Relaxed structures from a DFT study of interstitial Zn in PbTiO3 (P4mm)

They can include metastable forms and reference structures, such as a clean host or a free molecule. Learned potentials proposed many of the starting structures, and made any amorphous part.

A periodic cell (O36Pb12Ti12Zn, charge +2), relaxed in r2SCAN:
61
Lattice="7.6846 -3.8423 4.4826 3.8423 7.6846 -4.4826 -3.8423 7.6846 4.4826" pbc="T T T"
O 3.841 5.716 -2.662
Zn 3.843 7.664 -2.355
Ti 5.829 5.696 -2.324
O 1.878 1.911 -0.644
O 1.833 5.696 -0.563
O 5.842 5.696 -0.567
O 1.875 9.663 -0.543
Pb 0.004 3.842 0.084
Pb 7.708 3.848 0.09
Pb 3.874 3.885 0.09
Pb 0.026 7.668 0.085
Pb 7.658 7.681 0.079
Pb 3.849 11.483 0.069
Pb 0.01 11.607 0.065
Pb 3.842 7.656 0.379
O 5.756 0.018 1.649
O 3.845 1.929 1.686
O 7.668 1.911 1.667
O 5.763 3.845 1.716
O 1.922 3.852 1.726
O 0.01 5.762 1.725
O 3.843 5.763 1.728
O 7.681 5.765 1.708
O 1.934 7.678 1.723
O 5.757 7.666 1.704
O 0.012 9.601 1.701
O 3.841 9.586 1.689
O 1.938 11.517 1.682
O 1.945 0.001 1.781
O 0.004 1.927 1.786
O 9.578 3.842 1.803
Ti 5.765 1.928 2.146
Ti 5.771 9.603 2.127
Ti 9.531 1.863 2.161
Ti 1.986 1.985 2.184
Ti 1.897 5.748 2.199
Ti 5.788 5.731 2.191
Ti 9.546 5.828 2.185
Ti 1.898 9.627 2.158
O 5.805 -1.947 3.828
O 5.786 1.909 3.907
O 1.981 1.953 3.945
O -1.959 5.768 3.89
O 1.918 9.635 3.913
O 5.808 9.644 3.885
O 5.793 5.74 3.951
O 1.922 5.762 3.959
Pb 3.865 3.834 4.517
Pb 3.811 7.697 4.542
Pb -0.047 7.717 4.559
O -0.001 5.751 6.13
O 5.735 7.689 6.131
O 5.755 -0.001 6.17
O 3.846 1.924 6.189
O 1.953 3.837 6.201
O 5.719 3.837 6.218
O 3.84 5.717 6.186
Ti 1.889 5.811 6.539
Ti 5.811 5.805 6.545
Ti 5.79 1.9 6.612
Pb 3.844 3.996 8.244

A periodic cell (O69Pb23Ti23Zn, charge +2), relaxed in r2SCAN:
116
Lattice="-11.5269 3.8423 0 0 -11.5269 4.4826 -3.8423 7.6846 8.9651" pbc="T T T"
O -3.848 1.937 1.647
O -3.857 -1.922 1.652
O -9.593 -0.002 1.652
O -5.756 0.005 1.658
O -7.671 1.922 1.65
O -1.948 0.003 1.76
O -11.528 1.891 1.78
O -9.581 3.847 1.756
Ti -1.998 -1.982 2.146
Ti -9.612 -1.914 2.109
Ti -5.777 -1.914 2.113
Ti -9.535 1.858 2.142
Ti -5.76 1.925 2.113
Ti -1.986 1.995 2.141
Zn -11.528 3.837 2.088
O -9.642 -5.79 3.815
O -5.76 -5.77 3.875
O -1.909 -5.757 3.872
O -1.997 -1.979 3.901
O -9.615 -1.922 3.868
O -5.766 -1.926 3.874
O -9.536 1.865 3.897
O -5.761 1.92 3.871
O -1.982 1.98 3.895
O -9.549 5.83 3.893
Pb -3.871 -7.646 4.547
Pb -11.529 -3.813 4.549
Pb -7.686 -7.673 4.554
Pb -7.649 -3.807 4.558
Pb -3.852 -3.838 4.581
Pb -11.532 0.004 4.565
Pb -7.668 -0.011 4.576
Pb -3.852 -0.013 4.575
Pb -7.694 3.824 4.555
Pb -3.858 3.834 4.564
Pb -11.537 3.835 4.822
O -5.767 -7.678 6.143
O -1.923 -7.67 6.138
O -7.673 -5.752 6.136
O -9.604 -3.829 6.132
O -11.528 -1.923 6.149
O -5.767 3.829 6.148
O -3.839 -5.765 6.163
O -11.527 -5.745 6.224
O -5.766 -3.838 6.171
O -1.92 -3.84 6.184
O -7.685 -1.925 6.167
O -3.847 -1.922 6.196
O -9.61 0 6.168
O -5.763 -0.007 6.174
O -11.532 1.928 6.179
O -7.683 1.92 6.17
O -3.846 1.917 6.165
O -13.445 3.836 6.18
O -9.614 3.842 6.164
O -11.531 5.752 6.166
O -7.693 5.763 6.155
O -13.446 7.676 6.155
Ti -5.752 -5.763 6.613
Ti -1.914 -5.754 6.617
Ti -9.538 -5.69 6.62
Ti -9.609 -1.91 6.608
Ti -5.77 -1.92 6.642
Ti -9.581 1.899 6.618
Ti -5.763 1.914 6.617
Ti -5.787 5.732 6.576
Ti -13.479 5.783 6.622
Ti -9.588 5.792 6.614
Ti -1.948 -1.944 6.65
O -5.74 5.784 8.338
O -13.467 9.629 8.336
O -5.77 -5.769 8.374
O -13.444 -1.929 8.377
O -9.617 -1.929 8.366
O -5.766 -1.926 8.405
O -13.464 1.903 8.41
O -9.586 1.909 8.376
O -5.755 1.924 8.375
O -13.473 5.781 8.376
O -9.597 5.786 8.372
Pb -11.519 -3.856 9.033
Pb -3.845 -3.853 8.983
Pb -7.692 -3.839 9.042
Pb -11.504 -0.01 9.039
Pb -7.705 0.024 9.03
Pb -3.849 0.045 9.026
Pb -7.699 3.827 9.034
Pb -11.5 3.868 9.035
Pb -3.842 3.887 9.037
Pb -11.499 7.677 9.026
Pb -7.677 7.689 9.038
O -9.612 -3.839 10.645
O -11.522 -1.916 10.621
O -7.697 -1.918 10.623
O -9.606 0.004 10.628
O -5.757 0.014 10.615
O -11.512 1.924 10.61
O -7.681 1.923 10.629
O -3.842 1.936 10.626
O -9.606 3.846 10.622
O -5.776 3.84 10.619
O -13.452 3.858 10.602
O -11.527 5.766 10.62
O -3.842 -5.744 10.658
O -5.73 -3.849 10.66
O -3.843 -1.965 10.656
O -13.483 -0.003 10.656
Ti -5.804 -1.879 11.017
Ti -13.402 1.965 11.009
Ti -13.419 -1.947 11.056
Ti -9.611 -1.911 11.085
Ti -9.59 1.926 11.08
Ti -5.756 1.928 11.078
Pb -3.836 -3.727 12.649
O -5.721 -1.952 12.787
O -9.608 -1.91 12.843

A periodic cell (O36Pb12Ti12Zn, charge +2), relaxed in HSE06:
61
Lattice="7.6846 -3.8423 4.4826 3.8423 7.6846 -4.4826 -3.8423 7.6846 4.4826" pbc="T T T"
O 3.841 5.723 -2.668
Ti 5.831 5.695 -2.316
Zn 3.844 7.664 -2.322
O 1.871 1.901 -0.675
O 1.831 5.689 -0.596
O 5.847 5.689 -0.598
O 1.869 9.669 -0.576
Pb 0.006 3.844 0.126
Pb 7.705 3.847 0.128
Pb 3.87 3.883 0.127
Pb 0.031 7.671 0.121
Pb 7.657 7.686 0.113
Pb 3.847 11.484 0.102
Pb 0.012 11.605 0.102
Pb 3.837 7.66 0.402
O 5.758 0.013 1.649
O 3.844 1.927 1.684
O 7.669 1.908 1.667
O 5.763 3.845 1.715
O 1.922 3.851 1.725
O 0.007 5.763 1.721
O 3.842 5.766 1.726
O 7.68 5.767 1.706
O 1.934 7.677 1.719
O 5.755 7.667 1.702
O 0.009 9.602 1.7
O 3.842 9.587 1.688
O 1.938 11.517 1.681
O 1.94 0 1.78
O 0.004 1.921 1.782
O 9.585 3.841 1.8
Ti 5.772 9.607 2.131
Ti 5.763 1.927 2.151
Ti 9.531 1.861 2.168
Ti 1.988 1.986 2.19
Ti 1.895 5.746 2.202
Ti 5.79 5.73 2.197
Ti 9.545 5.828 2.191
Ti 1.896 9.627 2.163
O 5.812 -1.953 3.798
O 5.786 1.906 3.874
O 1.986 1.96 3.911
O 5.796 5.741 3.918
O -1.962 5.777 3.856
O 1.917 5.758 3.923
O 1.916 9.636 3.88
O 5.815 9.65 3.851
Pb 3.865 3.835 4.547
Pb -0.045 7.715 4.596
Pb 3.811 7.7 4.574
O 0.001 5.753 6.132
O 5.738 7.685 6.131
O 5.757 0 6.168
O 3.845 1.926 6.183
O 1.954 3.837 6.191
O 5.721 3.837 6.206
O 3.839 5.719 6.177
Ti 1.89 5.809 6.546
Ti 5.788 1.903 6.615
Ti 5.81 5.8 6.553
Pb 3.845 3.998 8.23

A periodic cell (O36Pb12Ti12Zn, charge +1, net moment 1 μB), relaxed in HSE06:
61
Lattice="7.6846 -3.8423 4.4826 3.8423 7.6846 -4.4826 -3.8423 7.6846 4.4826" pbc="T T T"
O 3.851 5.714 -2.664
Zn 3.835 7.673 -2.352
Ti 5.823 5.705 -2.31
O 1.87 1.895 -0.685
O 1.836 5.688 -0.589
O 5.842 5.689 -0.59
O 1.877 9.658 -0.424
Pb -0.01 3.834 0.15
Pb 3.873 3.885 0.115
Pb 0.06 7.697 0.111
Pb 3.82 11.457 0.091
Pb 0.036 11.582 0.094
Pb 7.705 3.859 0.153
Pb 7.667 7.671 0.152
Pb 3.831 7.673 0.368
O 5.743 0.003 1.638
O 3.843 1.917 1.664
O 7.657 1.886 1.668
O 5.739 3.829 1.712
O 1.945 3.856 1.726
O 0.025 5.783 1.719
O 3.842 5.774 1.706
O 7.627 5.766 1.699
O 1.954 7.678 1.719
O 5.732 7.685 1.706
O 0.001 9.6 1.706
O 3.849 9.593 1.688
O 1.94 11.529 1.687
O 1.952 -0.013 1.782
O 0.063 1.927 1.774
O 9.571 3.778 1.799
Ti 5.757 1.921 2.142
Ti 1.898 9.632 2.124
Ti 5.772 9.612 2.129
Ti 9.532 1.866 2.172
Ti 1.98 1.98 2.192
Ti 1.902 5.746 2.193
Ti 5.803 5.733 2.186
Ti 9.56 5.809 2.276
O 5.806 -1.952 3.801
O 1.92 9.628 3.849
O 5.77 1.91 3.865
O 1.989 1.97 3.917
O 5.795 5.739 3.918
O -1.957 5.778 3.853
O 1.925 5.758 3.918
O 5.81 9.649 3.851
Pb 3.865 3.836 4.551
Pb -0.053 7.71 4.587
Pb 3.812 7.703 4.58
O -0.002 5.748 6.13
O 5.74 7.679 6.115
O 5.761 0.053 6.153
O 3.837 1.948 6.192
O 1.947 3.844 6.192
O 5.718 3.847 6.19
O 3.831 5.722 6.174
Ti 1.882 5.803 6.545
Ti 5.804 5.802 6.541
Ti 5.796 1.891 6.602
Pb 3.853 3.989 8.209

A periodic cell (O36Pb12Ti12Zn, charge +2), relaxed in DD-RSH-CAM:
61
Lattice="7.6846 -3.8423 4.4826 3.8423 7.6846 -4.4826 -3.8423 7.6846 4.4826" pbc="T T T"
O 3.843 5.729 -2.662
Ti 5.829 5.696 -2.311
Zn 3.845 7.668 -2.305
O 1.865 1.891 -0.697
O 1.828 5.681 -0.606
O 5.854 5.68 -0.605
O 1.865 9.677 -0.584
Pb 0.01 3.841 0.138
Pb 7.706 3.848 0.147
Pb 3.875 3.886 0.139
Pb 0.039 7.672 0.129
Pb 7.653 7.688 0.126
Pb 3.843 11.478 0.112
Pb 0.019 11.613 0.116
Pb 3.834 7.658 0.395
O 5.752 0.011 1.647
O 3.843 1.931 1.69
O 7.67 1.908 1.67
O 5.762 3.846 1.718
O 1.928 3.851 1.731
O 0.008 5.76 1.715
O 3.844 5.776 1.732
O 7.682 5.77 1.71
O 1.944 7.677 1.721
O 5.743 7.668 1.701
O 0.009 9.602 1.698
O 3.841 9.574 1.689
O 1.94 11.519 1.684
O 1.94 0 1.798
O 0.005 1.921 1.795
O 9.587 3.842 1.814
Ti 5.765 1.923 2.146
Ti 5.775 9.61 2.123
Ti 9.533 1.862 2.171
Ti 1.984 1.983 2.195
Ti 1.89 5.744 2.2
Ti 5.796 5.729 2.196
Ti 9.548 5.827 2.195
Ti 1.892 9.632 2.161
O 5.818 -1.96 3.776
O -1.958 5.781 3.835
O 5.815 9.651 3.831
O 5.782 1.902 3.857
O 1.994 1.968 3.904
O 5.796 5.741 3.906
O 1.91 5.756 3.91
O 1.914 9.637 3.866
Pb 3.863 3.832 4.559
Pb -0.056 7.716 4.612
Pb 3.806 7.702 4.604
O -0.001 5.752 6.135
O 5.743 7.686 6.133
O 5.757 -0.001 6.167
O 3.845 1.925 6.181
O 1.952 3.836 6.186
O 5.723 3.836 6.196
O 3.838 5.714 6.172
Ti 1.889 5.806 6.537
Ti 5.81 5.799 6.545
Ti 5.787 1.902 6.607
Pb 3.845 4.012 8.218

A periodic cell (O36Pb12Ti12Zn, charge +1, net moment 1 μB), relaxed in DD-RSH-CAM:
61
Lattice="7.6846 -3.8423 4.4826 3.8423 7.6846 -4.4826 -3.8423 7.6846 4.4826" pbc="T T T"
O 3.855 5.715 -2.654
Zn 3.835 7.672 -2.354
Ti 5.826 5.704 -2.303
Ti 1.873 9.655 -2.181
O 1.86 1.882 -0.711
O 1.834 5.676 -0.601
O 5.841 5.679 -0.596
O 1.876 9.662 -0.391
Pb 3.875 3.879 0.137
Pb 0.064 7.696 0.122
Pb 3.818 11.46 0.107
Pb 0.038 11.592 0.109
Pb -0.012 3.831 0.174
Pb 7.712 3.863 0.173
Pb 7.678 7.666 0.169
Pb 3.831 7.67 0.393
O 5.748 0.005 1.633
O 3.843 1.914 1.665
O 7.657 1.885 1.67
O 5.741 3.83 1.712
O 1.945 3.856 1.734
O 0.024 5.78 1.721
O 3.841 5.774 1.706
O 7.615 5.768 1.695
O 1.952 7.672 1.712
O 5.732 7.683 1.706
O -0.003 9.601 1.699
O 3.852 9.593 1.68
O 1.939 11.532 1.686
O 1.952 -0.013 1.8
O 0.076 1.924 1.789
O 9.577 3.771 1.813
Ti 5.755 1.919 2.142
Ti 1.896 9.632 2.109
Ti 5.772 9.613 2.123
Ti 9.532 1.859 2.173
Ti 1.985 1.983 2.201
Ti 1.901 5.744 2.195
Ti 5.795 5.731 2.19
O 5.817 -1.958 3.77
O -1.959 5.787 3.835
O 1.915 9.629 3.823
O 5.812 9.654 3.831
O 5.768 1.906 3.85
O 1.992 1.973 3.914
O 5.797 5.739 3.908
O 1.924 5.761 3.907
Pb 3.865 3.831 4.55
Pb -0.053 7.711 4.603
Pb 3.806 7.713 4.581
O 5.758 0.065 6.148
O -0.002 5.752 6.134
O 5.739 7.678 6.114
O 3.836 1.951 6.187
O 1.951 3.843 6.186
O 5.715 3.846 6.18
O 3.831 5.72 6.162
Ti 1.88 5.801 6.527
Ti 5.802 5.798 6.529
Ti 5.794 1.9 6.599
Pb 3.848 4.008 8.192
